Computed properties of In2Ga4As5Sb (Cm)

The starting structure is that of GaAs (P6_3mc), with 1/6 of the As replaced by Sb and 1/3 of the Ga replaced by In in one ordered arrangement.

Method
PBEsol: plane-wave DFT (VASP), gave the structure
MACE-MPA-0: machine-learned potential, relaxed for itself

Computing times, on virtual CPUs of a shared server
Method | k-points | One run
PBEsol (VASP) | 6×6×3 | 5.8 min on 2 CPUs
mBJ (VASP) | 6×6×3 | 3.8 min on 6 CPUs
MACE-MPA-0 | n/a | under 1 s on 1 CPU
One run is the wall time to compute the 12-atom cell from scratch, at fixed geometry with those k-points, plus any analysis of its bands, orbitals and charges, which differs between methods.

Properties
Method | Formation energy (eV/atom) | Bulk modulus (GPa) | Shear modulus (GPa)
PBEsol | −0.200 | 60 | 32
MACE-MPA-0 | −0.257 | 52 | 25

Stability
At 0 K, PBEsol finds no imaginary vibration at the zone centre.

Structure
The crystal is monoclinic (Cm). Its primitive cell in extended XYZ format, in Å:
12
Lattice="0 -4.1367 0 -7.7097 2.0683 0.0086 2.7209 0 -9.5692" pbc="T T T"
Ga -4.458 0 -8.419
Ga -0.871 -2.068 -8.97
Ga -2.632 -2.068 -5.468
Ga 0.764 0 -5.971
As -3.38 0 -0.729
As -3.131 -2.068 -7.878
As 0.164 -2.068 -1.291
As 0.986 -2.068 -7.336
As -1.416 0 -4.802
In -1.161 0 -2.143
In -5.264 0 -2.503
Sb -4.963 -2.068 -4.269